Relaxed structures: Nb10Pb7

Biaxial strain was applied to Nb10Pb7 in the (0001) plane. Positive strain is tensile. The atoms and the rest of the lattice relaxed, so that the only stress is the imposed one.

Nb10Pb7 (P-31m), relaxed in HISS:
{"group": "P-31m", "cell": {"a": 8.244, "c": 5.951}, "sites": [["Nb", "2c", "1/3", "2/3", 0], ["Nb", "2d", "1/3", "2/3", 0.5], ["Nb", "6k", 0, 0.2391, 0.3332], ["Pb", "1a", 0, 0, 0], ["Pb", "6k", 0, 0.4024, 0.7654]]}

Nb10Pb7 (P-31m), -0.8% biaxial strain in the (0001) plane, relaxed in r2SCAN:
{"group": "P-31m", "cell": {"a": 8.209, "c": 6.14}, "sites": [["Nb", "2c", "1/3", "2/3", 0], ["Nb", "2d", "1/3", "2/3", 0.5], ["Nb", "6k", 0, 0.2367, 0.3387], ["Pb", "1a", 0, 0, 0], ["Pb", "6k", 0, 0.4044, 0.7645]]}

Nb10Pb7 (P-31m), -0.8% biaxial strain in the (0001) plane, relaxed in PBEsol:
{"group": "P-31m", "cell": {"a": 8.136, "c": 6.083}, "sites": [["Nb", "2c", "1/3", "2/3", 0], ["Nb", "2d", "1/3", "2/3", 0.5], ["Nb", "6k", 0, 0.2386, 0.3366], ["Pb", "1a", 0, 0, 0], ["Pb", "6k", 0, 0.4031, 0.7653]]}

Nb10Pb7 (P-31m), -0.8% biaxial strain in the (0001) plane, relaxed in r2SCAN+SOC:
{"group": "P-31m", "cell": {"a": 8.184, "c": 6.155}, "sites": [["Nb", "2c", "1/3", "2/3", 0], ["Nb", "2d", "1/3", "2/3", 0.5], ["Nb", "6k", 0, 0.2365, 0.339], ["Pb", "1a", 0, 0, 0], ["Pb", "6k", 0, 0.4047, 0.7639]]}

Nb10Pb7 (P-31m), -0.8% biaxial strain in the (0001) plane, relaxed in HSE06:
{"group": "P-31m", "cell": {"a": 8.192, "c": 6.046}, "sites": [["Nb", "2c", "1/3", "2/3", 0], ["Nb", "2d", "1/3", "2/3", 0.5], ["Nb", "6k", 0, 0.2381, 0.3365], ["Pb", "1a", 0, 0, 0], ["Pb", "6k", 0, 0.4034, 0.7653]]}

Nb10Pb7 (P-31m), -0.8% biaxial strain in the (0001) plane, relaxed in HISS:
{"group": "P-31m", "cell": {"a": 8.179, "c": 5.998}, "sites": [["Nb", "2c", "1/3", "2/3", 0], ["Nb", "2d", "1/3", "2/3", 0.5], ["Nb", "6k", 0, 0.239, 0.3347], ["Pb", "1a", 0, 0, 0], ["Pb", "6k", 0, 0.4027, 0.7653]]}

Nb10Pb7 (P-31m), -1.6% biaxial strain in the (0001) plane, relaxed in r2SCAN:
{"group": "P-31m", "cell": {"a": 8.143, "c": 6.21}, "sites": [["Nb", "2c", "1/3", "2/3", 0], ["Nb", "2d", "1/3", "2/3", 0.5], ["Nb", "6k", 0, 0.2363, 0.3408], ["Pb", "1a", 0, 0, 0], ["Pb", "6k", 0, 0.4049, 0.7642]]}

Nb10Pb7 (P-31m), -1.6% biaxial strain in the (0001) plane, relaxed in PBEsol:
{"group": "P-31m", "cell": {"a": 8.07, "c": 6.159}, "sites": [["Nb", "2c", "1/3", "2/3", 0], ["Nb", "2d", "1/3", "2/3", 0.5], ["Nb", "6k", 0, 0.2379, 0.3392], ["Pb", "1a", 0, 0, 0], ["Pb", "6k", 0, 0.4038, 0.7649]]}

Nb10Pb7 (P-31m), -1.6% biaxial strain in the (0001) plane, relaxed in r2SCAN+SOC:
{"group": "P-31m", "cell": {"a": 8.118, "c": 6.228}, "sites": [["Nb", "2c", "1/3", "2/3", 0], ["Nb", "2d", "1/3", "2/3", 0.5], ["Nb", "6k", 0, 0.2361, 0.3412], ["Pb", "1a", 0, 0, 0], ["Pb", "6k", 0, 0.4053, 0.7636]]}

Nb10Pb7 (P-31m), -1.6% biaxial strain in the (0001) plane, relaxed in HSE06:
{"group": "P-31m", "cell": {"a": 8.126, "c": 6.108}, "sites": [["Nb", "2c", "1/3", "2/3", 0], ["Nb", "2d", "1/3", "2/3", 0.5], ["Nb", "6k", 0, 0.2377, 0.3385], ["Pb", "1a", 0, 0, 0], ["Pb", "6k", 0, 0.4038, 0.7651]]}

Nb10Pb7 (P-31m), -1.6% biaxial strain in the (0001) plane, relaxed in HISS:
{"group": "P-31m", "cell": {"a": 8.113, "c": 6.053}, "sites": [["Nb", "2c", "1/3", "2/3", 0], ["Nb", "2d", "1/3", "2/3", 0.5], ["Nb", "6k", 0, 0.2389, 0.3364], ["Pb", "1a", 0, 0, 0], ["Pb", "6k", 0, 0.403, 0.7652]]}

Nb10Pb7 (P-31m), -2.4% biaxial strain in the (0001) plane, relaxed in r2SCAN:
{"group": "P-31m", "cell": {"a": 8.077, "c": 6.291}, "sites": [["Nb", "2c", "1/3", "2/3", 0], ["Nb", "2d", "1/3", "2/3", 0.5], ["Nb", "6k", 0, 0.2358, 0.3432], ["Pb", "1a", 0, 0, 0], ["Pb", "6k", 0, 0.4054, 0.7639]]}

Nb10Pb7 (P-31m), -2.4% biaxial strain in the (0001) plane, relaxed in PBEsol:
{"group": "P-31m", "cell": {"a": 8.005, "c": 6.242}, "sites": [["Nb", "2c", "1/3", "2/3", 0], ["Nb", "2d", "1/3", "2/3", 0.5], ["Nb", "6k", 0, 0.2372, 0.3416], ["Pb", "1a", 0, 0, 0], ["Pb", "6k", 0, 0.4045, 0.7644]]}

Nb10Pb7 (P-31m), -2.4% biaxial strain in the (0001) plane, relaxed in r2SCAN+SOC:
{"group": "P-31m", "cell": {"a": 8.052, "c": 6.308}, "sites": [["Nb", "2c", "1/3", "2/3", 0], ["Nb", "2d", "1/3", "2/3", 0.5], ["Nb", "6k", 0, 0.2356, 0.3435], ["Pb", "1a", 0, 0, 0], ["Pb", "6k", 0, 0.4058, 0.7633]]}

Nb10Pb7 (P-31m), -2.4% biaxial strain in the (0001) plane, relaxed in HSE06:
{"group": "P-31m", "cell": {"a": 8.06, "c": 6.18}, "sites": [["Nb", "2c", "1/3", "2/3", 0], ["Nb", "2d", "1/3", "2/3", 0.5], ["Nb", "6k", 0, 0.2371, 0.3408], ["Pb", "1a", 0, 0, 0], ["Pb", "6k", 0, 0.4043, 0.7649]]}

Nb10Pb7 (P-31m), -2.4% biaxial strain in the (0001) plane, relaxed in HISS:
{"group": "P-31m", "cell": {"a": 8.047, "c": 6.12}, "sites": [["Nb", "2c", "1/3", "2/3", 0], ["Nb", "2d", "1/3", "2/3", 0.5], ["Nb", "6k", 0, 0.2384, 0.3387], ["Pb", "1a", 0, 0, 0], ["Pb", "6k", 0, 0.4035, 0.765]]}

Nb10Pb7 (P-31m), -2.4% biaxial strain in the (0001) plane, other dimensions held, relaxed in r2SCAN:
{"group": "P-31m", "cell": {"a": 8.077, "c": 6.078}, "sites": [["Nb", "2c", "1/3", "2/3", 0], ["Nb", "2d", "1/3", "2/3", 0.5], ["Nb", "6k", 0, 0.24, 0.3358], ["Pb", "1a", 0, 0, 0], ["Pb", "6k", 0, 0.4023, 0.7664]]}

Nb10Pb7 (P-31m), -2.4% biaxial strain in the (0001) plane, other dimensions held, relaxed in PBEsol:
{"group": "P-31m", "cell": {"a": 8.005, "c": 6.017}, "sites": [["Nb", "2c", "1/3", "2/3", 0], ["Nb", "2d", "1/3", "2/3", 0.5], ["Nb", "6k", 0, 0.2421, 0.3334], ["Pb", "1a", 0, 0, 0], ["Pb", "6k", 0, 0.4009, 0.7671]]}

Nb10Pb7 (P-31m), -2.4% biaxial strain in the (0001) plane, other dimensions held, relaxed in r2SCAN+SOC:
{"group": "P-31m", "cell": {"a": 8.052, "c": 6.09}, "sites": [["Nb", "2c", "1/3", "2/3", 0], ["Nb", "2d", "1/3", "2/3", 0.5], ["Nb", "6k", 0, 0.2397, 0.3362], ["Pb", "1a", 0, 0, 0], ["Pb", "6k", 0, 0.4028, 0.7657]]}

Nb10Pb7 (P-31m), -2.4% biaxial strain in the (0001) plane, other dimensions held, relaxed in HSE06:
{"group": "P-31m", "cell": {"a": 8.06, "c": 5.994}, "sites": [["Nb", "2c", "1/3", "2/3", 0], ["Nb", "2d", "1/3", "2/3", 0.5], ["Nb", "6k", 0, 0.2411, 0.3339], ["Pb", "1a", 0, 0, 0], ["Pb", "6k", 0, 0.4015, 0.767]]}

Nb10Pb7 (P-31m), -2.4% biaxial strain in the (0001) plane, other dimensions held, relaxed in HISS:
{"group": "P-31m", "cell": {"a": 8.047, "c": 5.95}, "sites": [["Nb", "2c", "1/3", "2/3", 0], ["Nb", "2d", "1/3", "2/3", 0.5], ["Nb", "6k", 0, 0.242, 0.3321], ["Pb", "1a", 0, 0, 0], ["Pb", "6k", 0, 0.4009, 0.767]]}
